Relaxed structures: LuRu

In LuRu, every Lu atom was replaced by Ti or Hf. Each began in the structure of LuRu, and the atoms and the lattice relaxed within its symmetry.

LuRu (Pm-3m), relaxed in optB88-vdW (CP2K):
{"group": "Pm-3m", "cell": {"a": 3.323}, "sites": [["Lu", "1a", 0, 0, 0], ["Ru", "1b", 0.5, 0.5, 0.5]]}

HfRu (Pm-3m), relaxed in optB88-vdW (CP2K):
{"group": "Pm-3m", "cell": {"a": 3.236}, "sites": [["Hf", "1a", 0, 0, 0], ["Ru", "1b", 0.5, 0.5, 0.5]]}

HfRu (Pm-3m), held on the lattice of LuRu, relaxed in PBEsol (VASP):
{"group": "Pm-3m", "cell": {"a": 3.29}, "sites": [["Hf", "1a", 0, 0, 0], ["Ru", "1b", 0.5, 0.5, 0.5]]}

HfRu (Pm-3m), held on the lattice of LuRu, relaxed in LDA (GPAW):
{"group": "Pm-3m", "cell": {"a": 3.252}, "sites": [["Hf", "1a", 0, 0, 0], ["Ru", "1b", 0.5, 0.5, 0.5]]}

HfRu (Pm-3m), held on the lattice of LuRu, relaxed in r2SCAN (VASP):
{"group": "Pm-3m", "cell": {"a": 3.321}, "sites": [["Hf", "1a", 0, 0, 0], ["Ru", "1b", 0.5, 0.5, 0.5]]}

HfRu (Pm-3m), held on the lattice of LuRu, relaxed in optB88-vdW (CP2K):
{"group": "Pm-3m", "cell": {"a": 3.323}, "sites": [["Hf", "1a", 0, 0, 0], ["Ru", "1b", 0.5, 0.5, 0.5]]}
